Relaxed structures: LuVO4

In LuVO4, every Lu atom was replaced by Sc or Y. Each began in the structure of LuVO4, and the atoms and the lattice relaxed within its symmetry.

LuVO4 (I41/a), relaxed in r2SCAN (our DFT code):
{"group": "I4_1/a", "origin": 2, "cell": {"a": 4.97, "c": 10.992}, "sites": [["Lu", "4a", 0, 0.25, 0.125], ["O", "16f", 0.1502, 0.494, 0.2938], ["V", "4b", 0, 0.25, 0.625]]}

LuVO4 (I41/a), relaxed in optPBE-vdW (VASP):
{"group": "I4_1/a", "origin": 2, "cell": {"a": 5.026, "c": 11.134}, "sites": [["Lu", "4a", 0, 0.25, 0.125], ["O", "16f", 0.1496, 0.4932, 0.294], ["V", "4b", 0, 0.25, 0.625]]}

ScVO4 (I41/a), relaxed in r2SCAN (our DFT code):
{"group": "I4_1/a", "origin": 2, "cell": {"a": 4.851, "c": 10.619}, "sites": [["O", "16f", 0.1617, 0.4889, 0.2928], ["Sc", "4a", 0, 0.25, 0.125], ["V", "4b", 0, 0.25, 0.625]]}

ScVO4 (I41/a), relaxed in optPBE-vdW (VASP):
{"group": "I4_1/a", "origin": 2, "cell": {"a": 4.903, "c": 10.746}, "sites": [["O", "16f", 0.1616, 0.4879, 0.2931], ["Sc", "4a", 0, 0.25, 0.125], ["V", "4b", 0, 0.25, 0.625]]}

YVO4 (I41/a), relaxed in optPBE-vdW (VASP):
{"group": "I4_1/a", "origin": 2, "cell": {"a": 5.074, "c": 11.312}, "sites": [["O", "16f", 0.1448, 0.4953, 0.2946], ["V", "4b", 0, 0.25, 0.625], ["Y", "4a", 0, 0.25, 0.125]]}

ScVO4 (I41/a), held on the lattice of LuVO4, relaxed in r2SCAN (our DFT code):
{"group": "I4_1/a", "origin": 2, "cell": {"a": 4.97, "c": 10.991}, "sites": [["O", "16f", 0.1587, 0.0098, 0.2962], ["Sc", "4a", 0, 0.25, 0.125], ["V", "4b", 0, 0.25, 0.625]]}

ScVO4 (I41/a), held on the lattice of LuVO4, relaxed in PBEsol (our DFT code):
{"group": "I4_1/a", "origin": 2, "cell": {"a": 4.954, "c": 10.94}, "sites": [["O", "16f", 0.1587, 0.489, 0.2957], ["Sc", "4a", 0, 0.25, 0.125], ["V", "4b", 0, 0.25, 0.625]]}

ScVO4 (I41/a), held on the lattice of LuVO4, relaxed in optPBE-vdW (VASP):
{"group": "I4_1/a", "origin": 2, "cell": {"a": 5.026, "c": 11.134}, "sites": [["O", "16f", 0.159, 0.0107, 0.2967], ["Sc", "4a", 0, 0.25, 0.125], ["V", "4b", 0, 0.25, 0.625]]}

ScVO4 (I41/a), held on the lattice of LuVO4, relaxed in HSE06 (our DFT code):
{"group": "I4_1/a", "origin": 2, "cell": {"a": 4.97, "c": 11.054}, "sites": [["O", "16f", 0.1573, 0.4915, 0.2976], ["Sc", "4a", 0, 0.25, 0.125], ["V", "4b", 0, 0.25, 0.625]]}
